Relaxed structures from a DFT study of interstitial As in ZrO2 (Pca21)

They can include metastable forms and reference structures, such as a clean host or a free molecule. Learned potentials proposed many of the starting structures, and made any amorphous part.

A periodic cell (AsO64Zr32, charge +5), relaxed in DD-RSH-CAM:
97
Lattice="10.5722 0 0 5.2861 -10.1442 0 5.2861 0 -10.1948" pbc="T T T"
Zr 10.687 -8.9 -10.177
Zr 16.034 -3.887 -10.189
Zr 16.028 -8.959 -10.147
Zr 10.718 -3.87 -10.144
Zr 8.057 -1.242 -10.148
O 14.665 -10.015 -8.854
O 19.999 -9.943 -8.852
O 17.353 -5.228 -8.879
O 14.796 -4.971 -8.937
O 9.346 -4.918 -8.917
O 12.019 -0.206 -8.913
O 6.729 -0.057 -8.902
O 12.313 -5.222 -8.81
O 8.476 -7.476 -8.605
O 6.07 -2.718 -8.58
O 14.052 -2.184 -8.586
O 11.391 -2.857 -8.451
O 16.477 -7.979 -8.416
O 13.745 -7.3 -8.363
O 8.663 -2.251 -8.447
O 11.244 -7.492 -8.268
Zr 13.154 -9.206 -7.588
Zr 18.25 -9.076 -7.611
Zr 15.696 -6.297 -7.576
Zr 7.58 -3.792 -7.564
Zr 13.169 -3.595 -7.59
Zr 10.385 -1.292 -7.616
Zr 5.112 -1.181 -7.636
As 12.429 -6.411 -7.479
Zr 9.626 -6.334 -7.461
O 13.709 -5.457 -6.635
O 11.27 -5.366 -6.568
O 5.933 -4.93 -6.397
O 6.411 -0.019 -6.364
O 14.365 -10.116 -6.294
O 8.535 -5.133 -6.272
O 11.689 -0.206 -6.32
O 3.747 0.001 -6.315
O 12.468 -7.669 -6.184
O 14.826 -2.537 -6.192
O 17.643 -7.857 -6.013
O 9.69 -2.429 -5.984
O 12.339 -2.875 -5.915
O 6.97 -2.637 -5.932
O 9.601 -7.492 -5.77
O 15.054 -7.406 -5.814
Zr 10.659 -9.004 -5.017
Zr 16.047 -8.95 -5.044
Zr 10.674 -3.872 -5.006
Zr 8.101 -1.263 -4.981
Zr 13.301 -1.262 -5.044
Zr 5.376 -3.681 -4.908
Zr 7.934 -6.516 -4.726
Zr 13.403 -6.527 -4.687
O 14.721 -5.061 -3.901
O 9.439 -10.061 -3.765
O 14.746 -10.043 -3.762
O 12.098 -5.164 -3.841
O 9.471 -5.064 -3.818
O 6.781 -0.121 -3.79
O 12.108 -0.126 -3.756
O 6.78 -5.114 -3.723
O 11.686 -7.724 -3.648
O 3.647 -2.422 -3.55
O 6.355 -7.708 -3.511
O 11.463 -2.752 -3.458
O 8.851 -2.348 -3.423
O 6.218 -2.702 -3.322
O 8.914 -7.454 -3.193
O 14.253 -7.47 -3.184
Zr 13.115 -3.85 -2.562
Zr 13.108 -9.023 -2.475
Zr 10.552 -6.287 -2.536
Zr 5.257 -6.232 -2.469
Zr 7.852 -3.819 -2.471
Zr 5.185 -1.195 -2.459
Zr 10.509 -1.211 -2.504
Zr 7.816 -9.008 -2.417
O 11.833 -5.199 -1.276
O 3.899 -4.897 -1.332
O 9.22 -4.917 -1.318
O 6.521 -0.144 -1.254
O 9.135 -10.041 -1.202
O 14.456 -9.955 -1.212
O 6.558 -5.212 -1.162
O 1.174 -0.098 -1.223
O 12.397 -7.852 -0.918
O 12.46 -2.765 -0.933
O 9.8 -2.276 -0.883
O 7.164 -7.871 -0.78
O 7.176 -2.809 -0.793
O 4.528 -2.281 -0.791
O 4.574 -7.255 -0.746
O 9.85 -7.312 -0.743
Zr 8.19 -6.223 -0.126
Zr 13.349 -6.219 -0.075
Zr 8.115 -1.179 -0.03

A periodic cell (AsO64Zr32, charge +4, net moment 1 μB), relaxed in DD-RSH-CAM:
97
Lattice="10.5722 0 0 5.2861 -10.1442 0 5.2861 0 -10.1948" pbc="T T T"
Zr 13.316 -1.267 -10.168
Zr 8.011 -1.228 -10.184
Zr 10.621 -8.98 -10.074
Zr 13.341 -6.227 -10.107
Zr 18.612 -6.235 -10.092
Zr 10.677 -3.92 -10.12
Zr 15.963 -3.916 -10.129
O 14.593 -9.99 -8.953
O 11.935 -0.193 -8.984
O 19.866 -10.034 -8.87
O 11.999 -5.246 -8.887
O 17.289 -5.213 -8.887
O 9.364 -4.967 -8.898
O 14.651 -4.969 -8.908
O 6.67 -0.203 -8.866
O 16.578 -7.941 -8.454
O 8.691 -7.386 -8.495
O 6.038 -2.813 -8.473
O 11.371 -2.827 -8.52
O 13.992 -2.291 -8.48
O 8.676 -2.248 -8.492
O 13.968 -7.337 -8.424
O 11.291 -7.98 -8.324
Zr 13.099 -9.027 -7.676
Zr 18.254 -9.029 -7.741
Zr 13.078 -3.924 -7.661
Zr 7.781 -3.827 -7.651
Zr 10.426 -1.176 -7.666
Zr 10.418 -6.314 -7.609
Zr 15.704 -6.314 -7.594
Zr 5.09 -1.22 -7.588
O 14.426 -10.044 -6.392
O 14.451 -4.939 -6.376
O 9.162 -4.83 -6.387
O 11.71 -0.127 -6.405
O 3.656 -0.002 -6.393
O 11.814 -5.314 -6.348
O 6.518 -5.228 -6.349
O 6.566 -0.163 -6.223
O 12.473 -2.926 -5.998
O 9.918 -2.322 -5.997
O 7.39 -7.919 -5.861
O 15.232 -7.312 -5.85
O 9.81 -7.175 -5.869
O 7.238 -2.837 -5.921
O 4.517 -2.31 -5.922
O 12.657 -7.983 -5.802
Zr 13.485 -6.206 -5.061
Zr 8.079 -6.035 -5.145
Zr 5.511 -3.85 -5.083
Zr 10.809 -3.94 -5.126
Zr 8.39 -1.347 -5.072
Zr 16.177 -8.951 -5.018
Zr 13.375 -1.503 -4.981
Zr 9.149 -8.79 -4.897
As 11.722 -9.102 -4.836
O 7.555 -9.866 -3.973
O 12.834 -9.949 -3.868
O 10.062 -0.217 -3.891
O 4.887 -0.115 -3.917
O 6.804 -5.187 -3.77
O 12.101 -5.197 -3.784
O 9.475 -4.991 -3.82
O 14.749 -4.924 -3.81
O 11.608 -2.65 -3.604
O 6.209 -2.755 -3.469
O 11.456 -7.909 -3.393
O 8.709 -7.394 -3.45
O 14.056 -7.317 -3.397
O 8.868 -2.396 -3.357
O 3.56 -2.333 -3.316
O 6.092 -7.89 -3.222
Zr 5.133 -6.276 -2.521
Zr 10.449 -6.29 -2.536
Zr 7.791 -3.871 -2.488
Zr 13.087 -3.896 -2.502
Zr 10.532 -1.429 -2.358
Zr 5.258 -1.409 -2.331
Zr 13.269 -8.702 -2.169
Zr 7.757 -8.729 -2.135
O 9.083 -10.113 -1.296
O 11.693 -5.175 -1.258
O 9.087 -5.022 -1.265
O 1.157 -0.056 -1.252
O 6.475 -0.036 -1.32
O 14.403 -10.129 -1.226
O 6.434 -5.195 -1.221
O 3.776 -5.003 -1.239
O 9.501 -7.534 -1.014
O 14.816 -7.546 -0.951
O 6.925 -2.669 -0.987
O 12.202 -2.673 -1.002
O 12.204 -7.731 -0.769
O 4.338 -2.388 -0.773
O 9.605 -2.433 -0.812
O 6.922 -7.78 -0.593
Zr 10.631 -8.987 -0.034

A periodic cell (AsO64Zr32, charge +3), relaxed in DD-RSH-CAM:
97
Lattice="10.5722 0 0 5.2861 -10.1442 0 5.2861 0 -10.1948" pbc="T T T"
Zr 18.678 -6.275 -10.164
Zr 10.749 -3.932 -10.177
Zr 10.693 -8.954 -10.1
Zr 8.058 -1.268 -10.136
O 12.007 -0.215 -8.981
O 14.69 -10 -8.914
O 19.933 -10.01 -8.873
O 12.032 -5.271 -8.939
O 17.309 -5.244 -8.931
O 9.381 -4.94 -8.942
O 14.67 -4.939 -8.936
O 6.743 -0.179 -8.916
O 16.611 -7.954 -8.423
O 8.711 -7.339 -8.415
O 14.002 -7.306 -8.426
O 11.344 -2.894 -8.429
O 6.038 -2.833 -8.442
O 13.993 -2.256 -8.438
O 8.692 -2.215 -8.388
O 11.347 -7.966 -8.318
Zr 13.195 -9.026 -7.752
Zr 18.296 -9.013 -7.756
Zr 10.455 -6.267 -7.674
Zr 15.728 -6.279 -7.655
Zr 7.774 -3.862 -7.699
Zr 13.086 -3.934 -7.684
Zr 10.485 -1.199 -7.654
Zr 5.11 -1.237 -7.631
O 8.973 -10.057 -6.357
O 14.493 -10.009 -6.383
O 11.872 -5.308 -6.394
O 6.525 -5.215 -6.388
O 14.486 -4.895 -6.382
O 9.18 -4.764 -6.427
O 6.692 -0.257 -6.395
O 11.756 -0.122 -6.396
O 15.257 -7.27 -5.855
O 7.253 -2.904 -5.859
O 12.524 -2.93 -5.918
O 4.587 -2.197 -5.858
O 9.975 -2.241 -5.867
O 12.758 -8.066 -5.795
O 7.43 -7.915 -5.805
O 9.898 -6.999 -5.814
Zr 8.052 -5.947 -5.163
As 11.621 -9.167 -5.141
Zr 16.053 -8.975 -5.055
Zr 13.497 -6.203 -5.079
Zr 10.809 -3.962 -5.123
Zr 5.471 -3.836 -5.08
Zr 8.31 -1.339 -5.135
Zr 13.335 -1.378 -5.016
Zr 9.214 -8.594 -4.93
O 7.048 -0.034 -3.933
O 14.834 -10.043 -3.808
O 6.756 -5.171 -3.807
O 12.068 -5.247 -3.84
O 9.398 -4.936 -3.844
O 14.711 -4.945 -3.838
O 12.144 -0.118 -3.821
O 9.391 -10.109 -3.668
O 8.624 -7.381 -3.394
O 11.394 -2.826 -3.407
O 6.04 -7.936 -3.253
O 11.36 -7.928 -3.312
O 13.997 -7.298 -3.327
O 6.076 -2.791 -3.34
O 3.423 -2.349 -3.328
O 8.73 -2.257 -3.321
Zr 10.455 -6.313 -2.567
Zr 5.155 -6.288 -2.524
Zr 7.795 -3.865 -2.508
Zr 13.062 -3.948 -2.521
Zr 10.458 -1.246 -2.535
Zr 13.16 -8.881 -2.423
Zr 5.099 -1.295 -2.43
Zr 7.678 -8.997 -2.32
O 6.502 -5.259 -1.266
O 11.756 -5.277 -1.29
O 3.841 -4.958 -1.274
O 9.135 -4.941 -1.285
O 6.462 -0.152 -1.349
O 9.07 -10.057 -1.179
O 14.406 -10.023 -1.23
O 1.146 -0.166 -1.232
O 9.79 -7.369 -0.859
O 4.522 -7.35 -0.784
O 7.169 -2.853 -0.793
O 12.457 -2.882 -0.791
O 9.824 -2.28 -0.802
O 7.152 -7.94 -0.656
O 12.472 -7.941 -0.717
O 4.519 -2.287 -0.741
Zr 10.715 -8.985 -0.042
Zr 8.12 -6.258 0
Zr 10.725 -3.919 -0.017
Zr 8.11 -1.248 -0.008

A periodic cell (AsO64Zr32, charge +2, net moment 1 μB), relaxed in DD-RSH-CAM:
97
Lattice="10.5722 0 0 5.2861 -10.1442 0 5.2861 0 -10.1948" pbc="T T T"
Zr 16.061 -8.968 -10.18
Zr 16.059 -3.845 -10.174
Zr 8.169 -1.228 -10.182
Zr 13.35 -1.229 -10.166
Zr 13.645 -6.204 -10.119
Zr 18.578 -6.227 -10.111
Zr 10.767 -3.826 -10.085
As 11.118 -6.726 -9.927
O 14.695 -9.953 -8.915
O 19.958 -10.044 -8.893
O 17.346 -5.207 -8.877
O 12.233 -5.002 -8.861
O 14.816 -4.954 -8.896
O 6.752 -0.208 -8.923
O 12.054 -0.118 -8.914
O 9.326 -4.71 -8.778
O 11.218 -7.948 -8.544
O 16.62 -7.889 -8.435
O 13.973 -7.298 -8.374
O 8.654 -7.24 -8.384
O 6.026 -2.836 -8.382
O 11.325 -2.741 -8.408
O 13.974 -2.231 -8.422
O 8.658 -2.134 -8.355
Zr 13.088 -8.966 -7.646
Zr 18.341 -8.929 -7.617
Zr 15.752 -6.27 -7.563
Zr 7.754 -3.809 -7.613
Zr 5.121 -1.217 -7.58
Zr 10.416 -1.145 -7.608
Zr 10.268 -6.129 -7.469
Zr 13.1 -3.789 -7.527
O 14.386 -9.943 -6.363
O 6.471 -0.127 -6.375
O 11.757 -0.111 -6.357
O 9.113 -9.969 -6.347
O 6.46 -5.184 -6.331
O 11.707 -5.172 -6.311
O 9.061 -4.897 -6.285
O 14.382 -4.921 -6.343
O 12.434 -7.873 -5.956
O 7.162 -7.875 -5.891
O 4.504 -2.231 -5.869
O 9.786 -7.292 -5.838
O 15.116 -7.272 -5.807
O 7.161 -2.794 -5.84
O 12.447 -2.796 -5.801
O 9.831 -2.191 -5.833
Zr 10.735 -8.947 -5.087
Zr 16.021 -8.936 -5.064
Zr 13.337 -6.261 -5.098
Zr 5.446 -3.842 -5.077
Zr 8.086 -1.165 -5.089
Zr 8.056 -6.277 -5.023
Zr 10.719 -3.834 -5.022
Zr 13.366 -1.155 -5.049
O 9.392 -9.973 -3.808
O 14.663 -9.979 -3.816
O 6.712 -5.221 -3.803
O 12.041 -5.231 -3.781
O 9.381 -4.919 -3.788
O 14.652 -4.872 -3.818
O 6.737 -0.145 -3.821
O 12.022 -0.137 -3.814
O 6.075 -7.892 -3.332
O 11.35 -7.901 -3.348
O 8.683 -7.295 -3.278
O 13.978 -7.294 -3.324
O 11.327 -2.88 -3.251
O 6.031 -2.84 -3.31
O 3.382 -2.211 -3.28
O 8.674 -2.246 -3.325
Zr 5.123 -6.224 -2.683
Zr 10.457 -6.24 -2.554
Zr 10.391 -1.236 -2.592
Zr 7.806 -8.958 -2.534
Zr 13.062 -8.947 -2.545
Zr 7.769 -3.874 -2.532
Zr 13.094 -3.897 -2.497
Zr 5.136 -1.183 -2.541
O 9.159 -9.991 -1.264
O 14.417 -10.045 -1.282
O 6.448 -5.265 -1.282
O 9.18 -4.849 -1.261
O 1.275 -0.326 -1.322
O 6.501 -0.156 -1.27
O 11.772 -5.237 -1.239
O 3.85 -5.055 -1.232
O 12.554 -7.908 -0.767
O 4.702 -7.536 -0.827
O 9.898 -7.3 -0.785
O 7.208 -2.866 -0.779
O 4.587 -2.244 -0.758
O 7.22 -8.051 -0.68
O 1.99 -2.915 -0.693
O 9.882 -2.179 -0.732
Zr 5.451 -9.39 -0.048

A periodic cell (AsO64Zr32, charge +1), relaxed in DD-RSH-CAM:
97
Lattice="10.5722 0 0 5.2861 -10.1442 0 5.2861 0 -10.1948" pbc="T T T"
Zr 8.094 -1.189 -10.151
Zr 13.322 -1.17 -10.161
O 11.979 -5.167 -8.951
O 6.471 -0.211 -8.98
O 14.711 -9.993 -8.86
O 19.855 -9.912 -8.928
O 17.277 -5.206 -8.928
O 9.329 -4.869 -8.927
O 14.653 -4.728 -8.946
O 12.002 -0.11 -8.895
O 11.125 -7.726 -8.759
O 8.504 -7.237 -8.384
O 13.864 -6.944 -8.404
O 6.011 -2.871 -8.351
O 11.307 -2.856 -8.431
O 8.641 -2.179 -8.384
O 13.883 -2.173 -8.374
O 16.297 -7.961 -8.285
As 11.769 -9.026 -7.691
Zr 15.747 -6.019 -7.71
Zr 18.348 -8.972 -7.596
Zr 10.315 -6.162 -7.637
Zr 13.05 -3.901 -7.65
Zr 7.763 -3.829 -7.603
Zr 10.467 -1.285 -7.581
Zr 5.02 -1.218 -7.601
Zr 14.257 -8.558 -7.384
O 6.486 -5.258 -6.363
O 11.756 -5.266 -6.387
O 14.428 -4.951 -6.386
O 9.114 -4.948 -6.374
O 9.086 -10.049 -6.334
O 11.813 -0.216 -6.338
O 14.59 -10.11 -6.19
O 6.475 -0.574 -6.125
O 15.152 -7.386 -5.944
O 9.864 -7.327 -5.911
O 12.462 -2.893 -5.867
O 4.492 -2.323 -5.857
O 9.829 -2.337 -5.892
O 7.225 -7.973 -5.798
O 12.626 -7.986 -5.755
O 7.265 -2.999 -5.762
Zr 10.784 -9.041 -5.122
Zr 8.12 -6.305 -5.077
Zr 13.364 -6.261 -5.067
Zr 5.47 -3.895 -5.067
Zr 10.739 -3.929 -5.078
Zr 13.389 -1.261 -5.07
Zr 8.086 -1.258 -5.034
Zr 16.144 -9.046 -4.949
O 9.436 -10.024 -3.807
O 6.746 -5.27 -3.814
O 12.048 -5.242 -3.816
O 9.404 -4.959 -3.824
O 14.674 -4.926 -3.825
O 12.082 -0.179 -3.794
O 14.715 -10.02 -3.735
O 6.793 -0.154 -3.738
O 6.04 -7.941 -3.275
O 11.311 -7.923 -3.309
O 8.682 -7.314 -3.314
O 13.977 -7.3 -3.348
O 6.02 -2.854 -3.31
O 11.316 -2.868 -3.315
O 8.68 -2.273 -3.275
O 3.386 -2.24 -3.279
Zr 5.118 -6.258 -2.56
Zr 7.813 -8.953 -2.516
Zr 13.05 -8.928 -2.549
Zr 10.411 -6.291 -2.524
Zr 7.759 -3.908 -2.543
Zr 13.058 -3.881 -2.535
Zr 5.145 -1.202 -2.527
Zr 10.408 -1.249 -2.513
O 14.36 -9.998 -1.269
O 6.444 -5.228 -1.281
O 11.756 -5.214 -1.268
O 3.832 -4.892 -1.274
O 9.095 -4.916 -1.285
O 1.188 -0.165 -1.299
O 9.122 -9.969 -1.219
O 6.468 -0.164 -1.241
O 4.44 -7.302 -0.863
O 7.151 -7.911 -0.826
O 1.908 -2.813 -0.752
O 7.171 -2.843 -0.777
O 12.422 -7.905 -0.735
O 9.794 -7.298 -0.746
O 4.529 -2.188 -0.73
O 9.821 -2.188 -0.724
Zr 5.315 -8.984 -0.187
Zr 10.725 -8.968 -0.028
Zr 8.012 -6.244 -0.043
Zr 13.346 -6.239 -0.009
Zr 5.442 -3.871 -0.013
Zr 10.733 -3.83 -0.012

A periodic cell (AsO64Zr32, net moment 1 μB), relaxed in DD-RSH-CAM:
97
Lattice="10.5722 0 0 5.2861 -10.1442 0 5.2861 0 -10.1948" pbc="T T T"
Zr 15.998 -3.881 -10.173
Zr 8.067 -1.163 -10.152
Zr 18.598 -6.341 -10.137
O 9.878 -2.222 -10.052
Zr 10.902 -4.036 -9.866
O 19.936 -10.006 -8.976
O 6.719 -0.169 -8.958
O 11.99 -0.194 -8.989
O 14.618 -9.927 -8.95
O 17.315 -5.239 -8.896
O 9.394 -4.962 -8.852
O 14.703 -4.932 -8.902
O 12.129 -5.308 -8.8
O 16.612 -7.918 -8.476
O 11.287 -7.958 -8.376
O 8.676 -7.335 -8.372
O 13.971 -7.302 -8.398
O 5.994 -2.872 -8.404
O 13.94 -2.218 -8.426
O 11.357 -2.968 -8.141
O 8.482 -2.084 -8.088
Zr 13.069 -8.962 -7.68
Zr 18.309 -8.983 -7.669
Zr 5.121 -1.188 -7.678
Zr 10.351 -1.237 -7.718
Zr 10.412 -6.309 -7.574
Zr 15.711 -6.289 -7.643
Zr 7.733 -3.881 -7.585
Zr 13.135 -3.865 -7.546
O 9.141 -9.962 -6.462
O 14.423 -9.961 -6.397
O 6.492 -0.154 -6.437
O 11.735 -0.164 -6.443
O 11.766 -5.255 -6.321
O 6.459 -5.229 -6.339
O 9.093 -4.9 -6.328
O 14.436 -4.92 -6.327
O 7.185 -7.921 -5.876
O 12.473 -7.887 -5.902
O 15.121 -7.292 -5.877
O 4.542 -2.209 -5.929
O 9.808 -7.235 -5.818
O 7.17 -2.883 -5.794
O 12.515 -2.901 -5.784
O 9.88 -2.19 -5.805
Zr 10.761 -8.878 -5.233
Zr 8.125 -1.213 -5.164
Zr 13.326 -1.163 -5.164
Zr 15.997 -8.963 -5.129
Zr 13.38 -6.249 -5.082
Zr 5.412 -3.855 -5.091
Zr 10.727 -3.892 -5.09
Zr 8.03 -6.237 -5.047
O 9.226 -9.736 -3.995
O 6.774 -0.069 -3.967
O 14.647 -9.984 -3.854
O 11.952 -0.143 -3.871
O 11.999 -5.276 -3.807
O 6.706 -5.151 -3.771
O 9.363 -4.891 -3.802
O 14.65 -4.868 -3.785
O 3.295 -2.091 -3.481
O 13.943 -7.296 -3.354
O 5.982 -2.714 -3.361
O 11.247 -7.972 -3.32
O 5.986 -7.897 -3.313
O 11.27 -2.879 -3.287
O 8.619 -2.212 -3.298
O 8.581 -7.206 -3.248
Zr 5.144 -0.721 -2.848
Zr 7.685 -8.918 -2.581
Zr 13.093 -8.93 -2.586
Zr 10.393 -6.265 -2.552
Zr 10.398 -1.187 -2.581
Zr 5.084 -6.241 -2.467
Zr 7.789 -3.88 -2.499
Zr 12.995 -3.879 -2.541
As 4.83 -2.826 -1.707
O 9.146 -10.014 -1.351
O 6.477 -0.131 -1.376
O 14.402 -9.997 -1.32
O 3.621 -5.186 -1.306
O 11.662 -5.192 -1.27
O 9.097 -4.914 -1.259
O 1.184 -0.168 -1.317
O 6.517 -5.373 -1.169
O 12.471 -7.942 -0.807
O 4.555 -7.368 -0.753
O 9.847 -7.304 -0.766
O 9.872 -2.213 -0.775
O 7.227 -7.998 -0.72
O 1.984 -2.852 -0.74
O 7.267 -2.9 -0.671
Zr 5.442 -8.981 -0.014
Zr 10.73 -8.978 -0.037
Zr 8.12 -6.311 -0.001
Zr 8.11 -1.192 -0.026

A periodic cell (AsO64Zr32, charge -1), relaxed in DD-RSH-CAM:
97
Lattice="10.5722 0 0 5.2861 -10.1442 0 5.2861 0 -10.1948" pbc="T T T"
Zr 18.663 -6.309 -10.091
Zr 15.954 -3.997 -10.126
Zr 10.646 -3.834 -10.138
As 15.36 -7.178 -9.797
O 14.621 -10.07 -8.974
O 19.963 -10.007 -8.978
O 6.702 -0.195 -8.97
O 9.362 -4.943 -8.884
O 11.977 -0.22 -8.908
O 11.928 -5.213 -8.833
O 17.321 -5.18 -8.814
O 14.498 -4.724 -8.837
O 11.28 -7.92 -8.496
O 13.98 -7.264 -8.483
O 5.967 -2.859 -8.393
O 8.634 -2.26 -8.446
O 11.242 -2.862 -8.342
O 13.887 -2.151 -8.318
O 8.577 -7.24 -8.237
Zr 13.03 -9.011 -7.746
Zr 5.089 -1.209 -7.66
Zr 18.289 -8.944 -7.598
Zr 10.401 -6.27 -7.596
Zr 7.765 -3.855 -7.583
Zr 13.024 -3.861 -7.577
Zr 10.387 -1.196 -7.606
O 16.455 -8.098 -7.402
Zr 15.663 -6.196 -7.42
O 9.119 -9.967 -6.433
O 14.379 -9.979 -6.446
O 6.488 -0.155 -6.427
O 6.491 -5.242 -6.255
O 11.723 -5.221 -6.288
O 9.112 -4.883 -6.348
O 14.379 -4.886 -6.304
O 11.806 -0.259 -6.348
O 12.498 -7.877 -6.175
O 9.828 -7.272 -5.886
O 9.798 -2.2 -5.855
O 7.172 -2.823 -5.831
O 12.476 -2.844 -5.799
O 4.557 -2.187 -5.814
O 7.391 -8.046 -5.488
O 15.019 -7.18 -5.535
Zr 10.759 -8.933 -5.217
Zr 16.074 -8.873 -5.191
Zr 10.721 -3.832 -5.055
Zr 8.094 -1.13 -5.084
Zr 13.353 -1.147 -5.124
Zr 13.2 -6.385 -4.951
Zr 8.124 -6.234 -5.028
Zr 5.412 -3.874 -5.037
O 11.615 -7.522 -3.97
O 14.708 -9.987 -3.942
O 9.383 -9.936 -3.904
O 6.689 -0.035 -3.856
O 6.759 -5.212 -3.755
O 9.4 -4.903 -3.831
O 14.65 -4.887 -3.753
O 12.026 -0.151 -3.82
O 12.017 -5.099 -3.739
O 6.01 -2.836 -3.299
O 11.28 -2.794 -3.285
O 3.365 -2.203 -3.31
O 8.626 -2.185 -3.305
O 5.982 -7.925 -3.232
O 8.746 -7.25 -3.219
O 13.863 -7.225 -3.023
Zr 5.086 -1.186 -2.673
Zr 7.749 -8.913 -2.599
Zr 10.532 -6.334 -2.647
Zr 10.399 -1.108 -2.605
Zr 5.077 -6.257 -2.514
Zr 7.78 -3.848 -2.512
Zr 13.068 -3.845 -2.507
Zr 12.867 -8.859 -2.394
O 10.928 -8.239 -1.866
O 6.653 -0.486 -1.376
O 9.078 -10.093 -1.348
O 14.43 -9.959 -1.346
O 6.375 -5.169 -1.257
O 9.079 -4.946 -1.302
O 1.192 -0.155 -1.295
O 11.729 -5.42 -1.182
O 3.78 -4.88 -1.21
O 7.243 -7.88 -0.794
O 4.559 -2.189 -0.768
O 4.597 -7.217 -0.659
O 12.441 -2.929 -0.734
O 9.841 -2.259 -0.741
O 7.235 -2.966 -0.636
O 12.702 -8.189 -0.283
Zr 10.774 -9.486 -0.143
Zr 5.415 -8.953 -0.041
Zr 7.825 -6.085 -0.025
Zr 2.729 -1.252 -0.031
Zr 8.185 -1.252 -0.017

A periodic cell (AsO64Zr32, charge -2, net moment 1 μB), relaxed in DD-RSH-CAM:
97
Lattice="10.5722 0 0 5.2861 -10.1442 0 5.2861 0 -10.1948" pbc="T T T"
Zr 18.701 -6.343 -10.18
Zr 10.729 -3.91 -10.17
Zr 8.115 -1.184 -10.162
O 12.056 -0.221 -9.101
O 20.055 -10.075 -8.971
O 12.076 -5.257 -8.955
O 14.749 -10.016 -8.875
O 17.351 -5.266 -8.948
O 9.411 -4.967 -8.914
O 14.712 -4.946 -8.933
O 6.82 -0.164 -8.908
O 13.998 -7.338 -8.658
O 16.688 -7.958 -8.51
O 8.744 -7.366 -8.427
O 6.054 -2.897 -8.404
O 11.332 -2.921 -8.365
O 8.699 -2.275 -8.41
O 14.004 -2.26 -8.432
O 11.383 -7.953 -8.341
Zr 18.428 -9.135 -7.894
Zr 15.715 -6.345 -7.73
Zr 7.796 -3.924 -7.681
Zr 13.106 -3.916 -7.667
Zr 10.467 -6.308 -7.636
Zr 5.234 -1.212 -7.62
Zr 10.455 -1.233 -7.582
Zr 13.214 -8.845 -7.521
O 12.081 -0.531 -6.633
O 9.267 -9.97 -6.44
O 14.724 -7.638 -6.441
O 6.597 -5.317 -6.411
O 11.875 -5.286 -6.413
O 14.515 -4.945 -6.411
O 9.257 -4.819 -6.392
O 6.553 -0.185 -6.377
O 14.425 -10.102 -6.297
O 7.216 -2.931 -5.875
O 9.924 -7.193 -5.794
O 12.6 -2.987 -5.788
O 4.604 -2.248 -5.837
O 9.9 -2.249 -5.803
O 12.463 -7.952 -5.73
As 7.181 -8.196 -5.614
Zr 13.389 -1.172 -5.154
Zr 10.741 -8.968 -5.124
Zr 13.482 -6.209 -5.059
Zr 5.465 -4.008 -5.085
Zr 10.854 -3.898 -5.117
Zr 8.059 -1.266 -5.101
Zr 8.26 -5.998 -5.013
Zr 15.431 -8.585 -4.729
O 15.596 -6.516 -4.62
O 9.306 -9.955 -3.869
O 6.637 -0.231 -3.868
O 12.055 -5.298 -3.827
O 6.857 -5.092 -3.801
O 9.491 -4.865 -3.797
O 11.9 -0.272 -3.848
O 14.467 -10.058 -3.73
O 14.531 -4.667 -3.731
O 11.233 -8.017 -3.259
O 13.877 -7.452 -3.333
O 11.3 -2.908 -3.28
O 5.999 -2.846 -3.301
O 8.659 -2.238 -3.302
O 8.624 -7.174 -3.15
O 3.299 -2.132 -3.245
O 5.841 -8.128 -2.875
Zr 7.709 -8.963 -2.625
Zr 5.087 -6.232 -2.558
Zr 5.057 -1.218 -2.594
Zr 10.446 -1.192 -2.579
Zr 12.944 -9.081 -2.516
Zr 10.454 -6.303 -2.537
Zr 13.037 -3.853 -2.523
Zr 7.795 -3.832 -2.485
O 9.104 -9.975 -1.276
O 14.419 -10.028 -1.261
O 6.46 -5.238 -1.3
O 11.78 -5.242 -1.281
O 3.823 -4.973 -1.262
O 9.15 -4.9 -1.28
O 1.222 -0.225 -1.264
O 6.433 -0.206 -1.337
O 12.508 -7.988 -0.768
O 9.923 -7.271 -0.771
O 4.578 -2.255 -0.761
O 9.88 -2.281 -0.805
O 7.257 -7.981 -0.732
O 4.579 -7.292 -0.691
O 1.947 -2.874 -0.697
O 7.21 -2.894 -0.718
Zr 8.114 -6.285 -0.086
Zr 5.544 -8.959 -0.03
Zr 10.705 -8.99 -0.035
Zr 10.776 -3.916 -0.007
Zr 8.175 -1.269 -0.027
